Relaxed structures: Ti2N2O

Films of Ti2N2O with (110) faces were cut to different thicknesses. Each has the bulk's composition, and bare surfaces. Indices refer to the conventional cell of the ordered crystal (Cmc21). The in-plane lattice was held at the bulk's, and all atoms relaxed.

The (110) surface of Ti2N2O (Cmc21), 5.2 Å film, relaxed in PBE (Quantum ESPRESSO):
10
Lattice="5.8803 0 0 0 5.4629 0 0 0 16.5088" pbc="T T F"
Ti 4.164 4.285 6.62
N 4.635 0.523 6.672
O 2.418 4.041 7.05
N 5.387 3.305 7.631
Ti 5.144 1.463 8.184
Ti 1.077 4.195 8.325
N 0.834 0.574 8.878
O 3.803 1.31 9.459
N 1.586 3.255 9.837
Ti 2.057 1.553 9.889

The (110) surface of Ti2N2O (Cmc21), 10.4 Å film, relaxed in PBE (Quantum ESPRESSO) (doubtful: the cells may differ in a second way, such as a distortion that only some of them made, so their differences needn't come from the stated change):
20
Lattice="5.8803 0 0 0 5.4629 0 0 0 21.6994" pbc="T T F"
Ti 4.35 4.362 6.953
O 2.522 4.362 7.283
N 5.442 0.217 7.497
N 5.442 3.045 7.497
Ti 0.962 4.362 8.261
Ti 5.589 1.631 8.864
N 1.066 0.274 9.687
O 3.97 1.631 9.723
N 1.066 2.988 9.687
Ti 2.309 1.631 10.501
Ti 1.142 4.362 11.198
N 2.385 0.257 12.012
N 2.385 3.005 12.012
O 5.361 4.362 11.976
Ti 3.742 4.362 12.836
Ti 2.489 1.631 13.438
N 3.889 0.314 14.202
N 3.889 2.948 14.202
O 0.929 1.631 14.417
Ti 4.982 1.631 14.747

The (110) surface of Ti2N2O (Cmc21), 15.6 Å film, relaxed in PBE (Quantum ESPRESSO) (doubtful: the cells may differ in a second way, such as a distortion that only some of them made, so their differences needn't come from the stated change):
30
Lattice="5.8803 0 0 0 5.4629 0 0 0 26.8901" pbc="T T F"
Ti 4.522 4.363 7.264
O 2.695 4.363 7.601
N 5.616 0.217 7.807
N 5.616 3.046 7.807
Ti 1.131 4.363 8.574
Ti 5.761 1.631 9.177
N 1.227 0.272 10.006
O 4.139 1.631 10.028
N 1.228 2.99 10.005
Ti 2.486 1.631 10.819
Ti 1.305 4.362 11.506
N 2.572 0.262 12.314
N 2.571 2.999 12.314
O 5.529 4.362 12.294
Ti 3.893 4.362 13.12
Ti 2.668 1.631 13.77
N 3.99 0.268 14.576
O 1.032 1.63 14.596
N 3.99 2.993 14.576
Ti 5.256 1.631 15.384
Ti 4.075 4.362 16.071
N 5.334 0.258 16.885
N 5.334 3.004 16.884
O 2.423 4.362 16.863
Ti 0.801 4.362 17.713
Ti 5.43 1.631 18.316
N 0.946 0.315 19.083
N 0.945 2.948 19.083
O 3.866 1.631 19.289
Ti 2.04 1.631 19.626

The (110) surface of Ti2N2O (Cmc21), 20.8 Å film, relaxed in PBE (Quantum ESPRESSO) (doubtful: the cells may differ in a second way, such as a distortion that only some of them made, so their differences needn't come from the stated change):
40
Lattice="5.8803 0 0 0 5.4629 0 0 0 32.0807" pbc="T T F"
Ti 4.683 4.361 7.579
O 2.857 4.36 7.916
N 5.777 0.215 8.123
N 5.778 3.044 8.121
Ti 1.292 4.361 8.889
Ti 0.044 1.63 9.492
N 1.39 0.272 10.321
O 4.302 1.632 10.341
N 1.388 2.99 10.322
Ti 2.651 1.631 11.134
Ti 1.469 4.363 11.818
N 2.741 0.262 12.626
N 2.741 3.001 12.626
O 5.694 4.364 12.61
Ti 4.055 4.363 13.431
Ti 2.84 1.632 14.086
N 4.149 0.268 14.895
O 1.201 1.631 14.903
N 4.15 2.996 14.895
Ti 5.434 1.632 15.703
Ti 4.238 4.363 16.377
N 5.522 0.264 17.186
N 5.523 2.999 17.186
O 2.591 4.362 17.178
Ti 0.952 4.363 17.994
Ti 5.617 1.632 18.649
N 1.051 0.269 19.455
O 3.978 1.633 19.471
N 1.051 2.994 19.455
Ti 2.322 1.632 20.262
Ti 1.141 4.363 20.946
O 5.37 4.363 21.74
N 2.403 0.258 21.759
N 2.402 3.003 21.76
Ti 3.748 4.362 22.589
Ti 2.499 1.63 23.192
N 3.893 0.313 23.959
N 3.895 2.946 23.958
O 0.935 1.629 24.164
Ti 4.989 1.629 24.501
